Relaxed structures: GaBP2

Biaxial strain was applied to GaBP2 in the (0001) plane. Positive strain is tensile. Indices refer to the conventional cell of the ordered crystal (P3m1). The atoms and the rest of the lattice relaxed, so that the only stress is the imposed one.

GaBP2 (P3m1), relaxed in revTPSS (VASP):
{"group": "P3m1", "cell": {"a": 3.5, "c": 11.857}, "sites": [["B", "1a", 0, 0, 0.2383], ["B", "1c", "2/3", "1/3", 0.0169], ["Ga", "1a", 0, 0, 0.7672], ["Ga", "1c", "2/3", "1/3", 0.4888], ["P", "1a", 0, 0, 0.405], ["P", "1a", 0, 0, 0.9649], ["P", "1c", "2/3", "1/3", 0.1854], ["P", "1c", "2/3", "1/3", 0.6836]]}

GaBP2 (P3m1), relaxed in LDA (CP2K):
{"group": "P3m1", "cell": {"a": 3.471, "c": 11.741}, "sites": [["B", "1a", 0, 0, 0.2384], ["B", "1c", "2/3", "1/3", 0.0167], ["Ga", "1a", 0, 0, 0.767], ["Ga", "1c", "2/3", "1/3", 0.4887], ["P", "1a", 0, 0, 0.4051], ["P", "1a", 0, 0, 0.9649], ["P", "1c", "2/3", "1/3", 0.1854], ["P", "1c", "2/3", "1/3", 0.6838]]}

GaBP2 (P3m1), -3% biaxial strain in the (0001) plane, relaxed in HSE06 (our DFT code):
{"group": "P3m1", "cell": {"a": 3.4, "c": 11.949}, "sites": [["B", "1a", 0, 0, 0.2375], ["B", "1c", "2/3", "1/3", 0.018], ["Ga", "1a", 0, 0, 0.7698], ["Ga", "1c", "2/3", "1/3", 0.4896], ["P", "1a", 0, 0, 0.4022], ["P", "1a", 0, 0, 0.9659], ["P", "1c", "2/3", "1/3", 0.1849], ["P", "1c", "2/3", "1/3", 0.6823]]}

GaBP2 (P3m1), -3% biaxial strain in the (0001) plane, relaxed in PBEsol (our DFT code):
{"group": "P3m1", "cell": {"a": 3.385, "c": 11.915}, "sites": [["B", "1a", 0, 0, 0.2366], ["B", "1c", "2/3", "1/3", 0.0176], ["Ga", "1a", 0, 0, 0.771], ["Ga", "1c", "2/3", "1/3", 0.4902], ["P", "1a", 0, 0, 0.4015], ["P", "1a", 0, 0, 0.9664], ["P", "1c", "2/3", "1/3", 0.1846], ["P", "1c", "2/3", "1/3", 0.6822]]}

GaBP2 (P3m1), -3% biaxial strain in the (0001) plane, relaxed in r2SCAN (our DFT code):
{"group": "P3m1", "cell": {"a": 3.405, "c": 11.933}, "sites": [["B", "1a", 0, 0, 0.2383], ["B", "1c", "2/3", "1/3", 0.0175], ["Ga", "1a", 0, 0, 0.7689], ["Ga", "1c", "2/3", "1/3", 0.49], ["P", "1a", 0, 0, 0.4035], ["P", "1a", 0, 0, 0.9646], ["P", "1c", "2/3", "1/3", 0.1849], ["P", "1c", "2/3", "1/3", 0.6824]]}

GaBP2 (P3m1), -3% biaxial strain in the (0001) plane, relaxed in revTPSS (VASP):
{"group": "P3m1", "cell": {"a": 3.395, "c": 11.954}, "sites": [["B", "1a", 0, 0, 0.2368], ["B", "1c", "2/3", "1/3", 0.0178], ["Ga", "1a", 0, 0, 0.7709], ["Ga", "1c", "2/3", "1/3", 0.4904], ["P", "1a", 0, 0, 0.4016], ["P", "1a", 0, 0, 0.966], ["P", "1c", "2/3", "1/3", 0.1846], ["P", "1c", "2/3", "1/3", 0.682]]}

GaBP2 (P3m1), -3% biaxial strain in the (0001) plane, relaxed in LDA (CP2K):
{"group": "P3m1", "cell": {"a": 3.367, "c": 11.841}, "sites": [["B", "1a", 0, 0, 0.237], ["B", "1c", "2/3", "1/3", 0.0175], ["Ga", "1a", 0, 0, 0.7707], ["Ga", "1c", "2/3", "1/3", 0.4902], ["P", "1a", 0, 0, 0.4018], ["P", "1a", 0, 0, 0.9661], ["P", "1c", "2/3", "1/3", 0.1846], ["P", "1c", "2/3", "1/3", 0.6823]]}

GaBP2 (P3m1), -1.5% biaxial strain in the (0001) plane, relaxed in HSE06 (our DFT code):
{"group": "P3m1", "cell": {"a": 3.452, "c": 11.899}, "sites": [["B", "1a", 0, 0, 0.2379], ["B", "1c", "2/3", "1/3", 0.0176], ["Ga", "1a", 0, 0, 0.7683], ["Ga", "1c", "2/3", "1/3", 0.4889], ["P", "1a", 0, 0, 0.4036], ["P", "1a", 0, 0, 0.9655], ["P", "1c", "2/3", "1/3", 0.1852], ["P", "1c", "2/3", "1/3", 0.6831]]}

GaBP2 (P3m1), -1.5% biaxial strain in the (0001) plane, relaxed in PBEsol (our DFT code):
{"group": "P3m1", "cell": {"a": 3.437, "c": 11.863}, "sites": [["B", "1a", 0, 0, 0.2374], ["B", "1c", "2/3", "1/3", 0.0171], ["Ga", "1a", 0, 0, 0.7691], ["Ga", "1c", "2/3", "1/3", 0.4894], ["P", "1a", 0, 0, 0.4032], ["P", "1a", 0, 0, 0.9658], ["P", "1c", "2/3", "1/3", 0.185], ["P", "1c", "2/3", "1/3", 0.683]]}

GaBP2 (P3m1), -1.5% biaxial strain in the (0001) plane, relaxed in r2SCAN (our DFT code):
{"group": "P3m1", "cell": {"a": 3.458, "c": 11.886}, "sites": [["B", "1a", 0, 0, 0.2388], ["B", "1c", "2/3", "1/3", 0.0171], ["Ga", "1a", 0, 0, 0.7673], ["Ga", "1c", "2/3", "1/3", 0.4893], ["P", "1a", 0, 0, 0.4049], ["P", "1a", 0, 0, 0.9643], ["P", "1c", "2/3", "1/3", 0.1852], ["P", "1c", "2/3", "1/3", 0.6832]]}

GaBP2 (P3m1), -1.5% biaxial strain in the (0001) plane, relaxed in revTPSS (VASP):
{"group": "P3m1", "cell": {"a": 3.447, "c": 11.902}, "sites": [["B", "1a", 0, 0, 0.2375], ["B", "1c", "2/3", "1/3", 0.0173], ["Ga", "1a", 0, 0, 0.769], ["Ga", "1c", "2/3", "1/3", 0.4896], ["P", "1a", 0, 0, 0.4034], ["P", "1a", 0, 0, 0.9654], ["P", "1c", "2/3", "1/3", 0.185], ["P", "1c", "2/3", "1/3", 0.6828]]}

GaBP2 (P3m1), -1.5% biaxial strain in the (0001) plane, relaxed in LDA (CP2K):
{"group": "P3m1", "cell": {"a": 3.419, "c": 11.787}, "sites": [["B", "1a", 0, 0, 0.2377], ["B", "1c", "2/3", "1/3", 0.0171], ["Ga", "1a", 0, 0, 0.7688], ["Ga", "1c", "2/3", "1/3", 0.4894], ["P", "1a", 0, 0, 0.4035], ["P", "1a", 0, 0, 0.9655], ["P", "1c", "2/3", "1/3", 0.185], ["P", "1c", "2/3", "1/3", 0.683]]}

GaBP2 (P3m1), +1.5% biaxial strain in the (0001) plane, relaxed in HSE06 (our DFT code):
{"group": "P3m1", "cell": {"a": 3.558, "c": 11.806}, "sites": [["B", "1a", 0, 0, 0.2389], ["B", "1c", "2/3", "1/3", 0.0168], ["Ga", "1a", 0, 0, 0.7652], ["Ga", "1c", "2/3", "1/3", 0.4876], ["P", "1a", 0, 0, 0.4064], ["P", "1a", 0, 0, 0.9648], ["P", "1c", "2/3", "1/3", 0.1857], ["P", "1c", "2/3", "1/3", 0.6846]]}

GaBP2 (P3m1), +1.5% biaxial strain in the (0001) plane, relaxed in PBEsol (our DFT code):
{"group": "P3m1", "cell": {"a": 3.542, "c": 11.769}, "sites": [["B", "1a", 0, 0, 0.2387], ["B", "1c", "2/3", "1/3", 0.0164], ["Ga", "1a", 0, 0, 0.7656], ["Ga", "1c", "2/3", "1/3", 0.488], ["P", "1a", 0, 0, 0.4063], ["P", "1a", 0, 0, 0.9647], ["P", "1c", "2/3", "1/3", 0.1857], ["P", "1c", "2/3", "1/3", 0.6845]]}

GaBP2 (P3m1), +1.5% biaxial strain in the (0001) plane, relaxed in r2SCAN (our DFT code):
{"group": "P3m1", "cell": {"a": 3.563, "c": 11.799}, "sites": [["B", "1a", 0, 0, 0.2399], ["B", "1c", "2/3", "1/3", 0.0164], ["Ga", "1a", 0, 0, 0.7643], ["Ga", "1c", "2/3", "1/3", 0.488], ["P", "1a", 0, 0, 0.4076], ["P", "1a", 0, 0, 0.9635], ["P", "1c", "2/3", "1/3", 0.1856], ["P", "1c", "2/3", "1/3", 0.6846]]}

GaBP2 (P3m1), +1.5% biaxial strain in the (0001) plane, relaxed in revTPSS (VASP):
{"group": "P3m1", "cell": {"a": 3.552, "c": 11.811}, "sites": [["B", "1a", 0, 0, 0.2389], ["B", "1c", "2/3", "1/3", 0.0166], ["Ga", "1a", 0, 0, 0.7655], ["Ga", "1c", "2/3", "1/3", 0.4881], ["P", "1a", 0, 0, 0.4065], ["P", "1a", 0, 0, 0.9644], ["P", "1c", "2/3", "1/3", 0.1857], ["P", "1c", "2/3", "1/3", 0.6843]]}

GaBP2 (P3m1), +1.5% biaxial strain in the (0001) plane, relaxed in LDA (CP2K):
{"group": "P3m1", "cell": {"a": 3.523, "c": 11.696}, "sites": [["B", "1a", 0, 0, 0.239], ["B", "1c", "2/3", "1/3", 0.0164], ["Ga", "1a", 0, 0, 0.7653], ["Ga", "1c", "2/3", "1/3", 0.488], ["P", "1a", 0, 0, 0.4066], ["P", "1a", 0, 0, 0.9644], ["P", "1c", "2/3", "1/3", 0.1857], ["P", "1c", "2/3", "1/3", 0.6845]]}

GaBP2 (P3m1), +3% biaxial strain in the (0001) plane, relaxed in HSE06 (our DFT code):
{"group": "P3m1", "cell": {"a": 3.61, "c": 11.763}, "sites": [["B", "1a", 0, 0, 0.2395], ["B", "1c", "2/3", "1/3", 0.0165], ["Ga", "1a", 0, 0, 0.7638], ["Ga", "1c", "2/3", "1/3", 0.487], ["P", "1a", 0, 0, 0.4077], ["P", "1a", 0, 0, 0.9644], ["P", "1c", "2/3", "1/3", 0.1859], ["P", "1c", "2/3", "1/3", 0.6853]]}

GaBP2 (P3m1), +3% biaxial strain in the (0001) plane, relaxed in PBEsol (our DFT code):
{"group": "P3m1", "cell": {"a": 3.594, "c": 11.724}, "sites": [["B", "1a", 0, 0, 0.2392], ["B", "1c", "2/3", "1/3", 0.016], ["Ga", "1a", 0, 0, 0.7641], ["Ga", "1c", "2/3", "1/3", 0.4874], ["P", "1a", 0, 0, 0.4077], ["P", "1a", 0, 0, 0.9644], ["P", "1c", "2/3", "1/3", 0.1859], ["P", "1c", "2/3", "1/3", 0.6853]]}

GaBP2 (P3m1), +3% biaxial strain in the (0001) plane, relaxed in r2SCAN (our DFT code):
{"group": "P3m1", "cell": {"a": 3.616, "c": 11.759}, "sites": [["B", "1a", 0, 0, 0.2404], ["B", "1c", "2/3", "1/3", 0.0161], ["Ga", "1a", 0, 0, 0.7629], ["Ga", "1c", "2/3", "1/3", 0.4874], ["P", "1a", 0, 0, 0.4089], ["P", "1a", 0, 0, 0.9631], ["P", "1c", "2/3", "1/3", 0.1858], ["P", "1c", "2/3", "1/3", 0.6853]]}

GaBP2 (P3m1), +3% biaxial strain in the (0001) plane, relaxed in revTPSS (VASP):
{"group": "P3m1", "cell": {"a": 3.605, "c": 11.765}, "sites": [["B", "1a", 0, 0, 0.2396], ["B", "1c", "2/3", "1/3", 0.0163], ["Ga", "1a", 0, 0, 0.7637], ["Ga", "1c", "2/3", "1/3", 0.4875], ["P", "1a", 0, 0, 0.408], ["P", "1a", 0, 0, 0.964], ["P", "1c", "2/3", "1/3", 0.186], ["P", "1c", "2/3", "1/3", 0.685]]}

GaBP2 (P3m1), +3% biaxial strain in the (0001) plane, relaxed in LDA (CP2K):
{"group": "P3m1", "cell": {"a": 3.575, "c": 11.652}, "sites": [["B", "1a", 0, 0, 0.2395], ["B", "1c", "2/3", "1/3", 0.016], ["Ga", "1a", 0, 0, 0.7638], ["Ga", "1c", "2/3", "1/3", 0.4874], ["P", "1a", 0, 0, 0.408], ["P", "1a", 0, 0, 0.9641], ["P", "1c", "2/3", "1/3", 0.1859], ["P", "1c", "2/3", "1/3", 0.6853]]}

GaBP2 (P3m1), +3% biaxial strain in the (0001) plane, other dimensions held, relaxed in HSE06 (our DFT code):
{"group": "P3m1", "cell": {"a": 3.61, "c": 11.851}, "sites": [["B", "1a", 0, 0, 0.2396], ["B", "1c", "2/3", "1/3", 0.017], ["Ga", "1a", 0, 0, 0.764], ["Ga", "1c", "2/3", "1/3", 0.4869], ["P", "1a", 0, 0, 0.4073], ["P", "1a", 0, 0, 0.9644], ["P", "1c", "2/3", "1/3", 0.1858], ["P", "1c", "2/3", "1/3", 0.685]]}

GaBP2 (P3m1), +3% biaxial strain in the (0001) plane, other dimensions held, relaxed in PBEsol (our DFT code):
{"group": "P3m1", "cell": {"a": 3.594, "c": 11.816}, "sites": [["B", "1a", 0, 0, 0.2394], ["B", "1c", "2/3", "1/3", 0.0165], ["Ga", "1a", 0, 0, 0.7643], ["Ga", "1c", "2/3", "1/3", 0.4874], ["P", "1a", 0, 0, 0.4072], ["P", "1a", 0, 0, 0.9644], ["P", "1c", "2/3", "1/3", 0.1858], ["P", "1c", "2/3", "1/3", 0.685]]}

GaBP2 (P3m1), +3% biaxial strain in the (0001) plane, other dimensions held, relaxed in r2SCAN (our DFT code):
{"group": "P3m1", "cell": {"a": 3.616, "c": 11.843}, "sites": [["B", "1a", 0, 0, 0.2405], ["B", "1c", "2/3", "1/3", 0.0165], ["Ga", "1a", 0, 0, 0.7631], ["Ga", "1c", "2/3", "1/3", 0.4874], ["P", "1a", 0, 0, 0.4085], ["P", "1a", 0, 0, 0.9631], ["P", "1c", "2/3", "1/3", 0.1857], ["P", "1c", "2/3", "1/3", 0.6851]]}

GaBP2 (P3m1), +3% biaxial strain in the (0001) plane, other dimensions held, relaxed in revTPSS (VASP):
{"group": "P3m1", "cell": {"a": 3.605, "c": 11.857}, "sites": [["B", "1a", 0, 0, 0.2397], ["B", "1c", "2/3", "1/3", 0.0168], ["Ga", "1a", 0, 0, 0.764], ["Ga", "1c", "2/3", "1/3", 0.4874], ["P", "1a", 0, 0, 0.4075], ["P", "1a", 0, 0, 0.9641], ["P", "1c", "2/3", "1/3", 0.1859], ["P", "1c", "2/3", "1/3", 0.6847]]}

GaBP2 (P3m1), +3% biaxial strain in the (0001) plane, other dimensions held, relaxed in LDA (CP2K):
{"group": "P3m1", "cell": {"a": 3.575, "c": 11.74}, "sites": [["B", "1a", 0, 0, 0.2397], ["B", "1c", "2/3", "1/3", 0.0164], ["Ga", "1a", 0, 0, 0.764], ["Ga", "1c", "2/3", "1/3", 0.4874], ["P", "1a", 0, 0, 0.4076], ["P", "1a", 0, 0, 0.9641], ["P", "1c", "2/3", "1/3", 0.1858], ["P", "1c", "2/3", "1/3", 0.685]]}
